Relaxed structures: VNi2Al

In VNi2Al, one Al atom in 8 was replaced by Zn, Sn or Hg. All runs used one cell of 32 atoms, in which the atoms and the lattice relaxed.

VNi2Al (Fm-3m), relaxed in GAM (VASP):
{"group": "Fm-3m", "cell": {"a": 5.798}, "sites": [["Al", "4b", 0, 0, 0.5], ["Ni", "8c", 0.25, 0.25, 0.25], ["V", "4a", 0, 0, 0]]}

VNi2Al (Fm-3m), relaxed in r2SCAN+SOC (our DFT code):
{"group": "Fm-3m", "cell": {"a": 5.748}, "sites": [["Al", "4b", 0, 0, 0.5], ["Ni", "8c", 0.25, 0.25, 0.25], ["V", "4a", 0, 0, 0]]}

Zn substituting for Al in VNi2Al (Fm-3m), 1 in 8, relaxed in r2SCAN (our DFT code):
{"group": "Fm-3m", "cell": {"a": 11.488}, "sites": [["Al", "4a", 0, 0, 0], ["Al", "24d", 0, 0.25, 0.25], ["Ni", "32f", 0.1239, 0.1239, 0.1239], ["Ni", "32f", 0.127, 0.127, 0.373], ["V", "8c", 0.25, 0.25, 0.25], ["V", "24e", 0, 0, 0.2524], ["Zn", "4b", 0, 0, 0.5]]}

Zn substituting for Al in VNi2Al (Fm-3m), 1 in 8, relaxed in PBEsol (our DFT code):
{"group": "Fm-3m", "cell": {"a": 11.455}, "sites": [["Al", "4a", 0, 0, 0], ["Al", "24d", 0, 0.25, 0.25], ["Ni", "32f", 0.1237, 0.1237, 0.1237], ["Ni", "32f", 0.127, 0.127, 0.373], ["V", "8c", 0.25, 0.25, 0.25], ["V", "24e", 0, 0, 0.2528], ["Zn", "4b", 0, 0, 0.5]]}

Zn substituting for Al in VNi2Al (Fm-3m), 1 in 8, relaxed in GAM (VASP):
{"group": "Fm-3m", "cell": {"a": 11.598}, "sites": [["Al", "4a", 0, 0, 0], ["Al", "24d", 0, 0.25, 0.25], ["Ni", "32f", 0.1244, 0.1244, 0.1244], ["Ni", "32f", 0.1265, 0.1265, 0.3735], ["V", "8c", 0.25, 0.25, 0.25], ["V", "24e", 0, 0, 0.2513], ["Zn", "4b", 0, 0, 0.5]]}

Zn substituting for Al in VNi2Al (Fm-3m), 1 in 8, relaxed in r2SCAN+SOC (our DFT code):
{"group": "Fm-3m", "cell": {"a": 11.488}, "sites": [["Al", "4a", 0, 0, 0], ["Al", "24d", 0, 0.25, 0.25], ["Ni", "32f", 0.1239, 0.1239, 0.1239], ["Ni", "32f", 0.127, 0.127, 0.373], ["V", "8c", 0.25, 0.25, 0.25], ["V", "24e", 0, 0, 0.2523], ["Zn", "4b", 0, 0, 0.5]]}

Sn substituting for Al in VNi2Al (Fm-3m), 1 in 8, relaxed in r2SCAN (our DFT code):
{"group": "Fm-3m", "cell": {"a": 11.559}, "sites": [["Al", "4a", 0, 0, 0], ["Al", "24d", 0, 0.25, 0.25], ["Ni", "32f", 0.1229, 0.1229, 0.1229], ["Ni", "32f", 0.1311, 0.1311, 0.3689], ["Sn", "4b", 0, 0, 0.5], ["V", "8c", 0.25, 0.25, 0.25], ["V", "24e", 0, 0, 0.25]]}

Sn substituting for Al in VNi2Al (Fm-3m), 1 in 8, relaxed in PBEsol (our DFT code):
{"group": "Fm-3m", "cell": {"a": 11.524}, "sites": [["Al", "4a", 0, 0, 0], ["Al", "24d", 0, 0.25, 0.25], ["Ni", "32f", 0.1227, 0.1227, 0.1227], ["Ni", "32f", 0.1314, 0.1314, 0.3686], ["Sn", "4b", 0, 0, 0.5], ["V", "8c", 0.25, 0.25, 0.25], ["V", "24e", 0, 0, 0.2508]]}

Sn substituting for Al in VNi2Al (Fm-3m), 1 in 8, relaxed in GAM (VASP):
{"group": "Fm-3m", "cell": {"a": 11.66}, "sites": [["Al", "4a", 0, 0, 0], ["Al", "24d", 0, 0.25, 0.25], ["Ni", "32f", 0.1243, 0.1243, 0.1243], ["Ni", "32f", 0.1294, 0.1294, 0.3706], ["Sn", "4b", 0, 0, 0.5], ["V", "8c", 0.25, 0.25, 0.25], ["V", "24e", 0, 0, 0.2495]]}

Sn substituting for Al in VNi2Al (Fm-3m), 1 in 8, relaxed in r2SCAN+SOC (our DFT code):
{"group": "Fm-3m", "cell": {"a": 11.559}, "sites": [["Al", "4a", 0, 0, 0], ["Al", "24d", 0, 0.25, 0.25], ["Ni", "32f", 0.1231, 0.1231, 0.1231], ["Ni", "32f", 0.1312, 0.1312, 0.3688], ["Sn", "4b", 0, 0, 0.5], ["V", "8c", 0.25, 0.25, 0.25], ["V", "24e", 0, 0, 0.2499]]}

Hg substituting for Al in VNi2Al (Fm-3m), 1 in 8, relaxed in r2SCAN (our DFT code):
{"group": "Fm-3m", "cell": {"a": 11.55}, "sites": [["Al", "4a", 0, 0, 0], ["Al", "24d", 0, 0.25, 0.25], ["Hg", "4b", 0, 0, 0.5], ["Ni", "32f", 0.1227, 0.1227, 0.1227], ["Ni", "32f", 0.1323, 0.1323, 0.3677], ["V", "8c", 0.25, 0.25, 0.25], ["V", "24e", 0, 0, 0.2515]]}

Hg substituting for Al in VNi2Al (Fm-3m), 1 in 8, relaxed in PBEsol (our DFT code):
{"group": "Fm-3m", "cell": {"a": 11.516}, "sites": [["Al", "4a", 0, 0, 0], ["Al", "24d", 0, 0.25, 0.25], ["Hg", "4b", 0, 0, 0.5], ["Ni", "32f", 0.1225, 0.1225, 0.1225], ["Ni", "32f", 0.1324, 0.1324, 0.3676], ["V", "8c", 0.25, 0.25, 0.25], ["V", "24e", 0, 0, 0.252]]}

Hg substituting for Al in VNi2Al (Fm-3m), 1 in 8, relaxed in GAM (VASP):
{"group": "Fm-3m", "cell": {"a": 11.666}, "sites": [["Al", "4a", 0, 0, 0], ["Al", "24d", 0, 0.25, 0.25], ["Hg", "4b", 0, 0, 0.5], ["Ni", "32f", 0.1241, 0.1241, 0.1241], ["Ni", "32f", 0.1313, 0.1313, 0.3687], ["V", "8c", 0.25, 0.25, 0.25], ["V", "24e", 0, 0, 0.2504]]}

Hg substituting for Al in VNi2Al (Fm-3m), 1 in 8, relaxed in r2SCAN+SOC (our DFT code):
{"group": "Fm-3m", "cell": {"a": 11.548}, "sites": [["Al", "4a", 0, 0, 0], ["Al", "24d", 0, 0.25, 0.25], ["Hg", "4b", 0, 0, 0.5], ["Ni", "32f", 0.1228, 0.1228, 0.1228], ["Ni", "32f", 0.1323, 0.1323, 0.3677], ["V", "8c", 0.25, 0.25, 0.25], ["V", "24e", 0, 0, 0.2515]]}
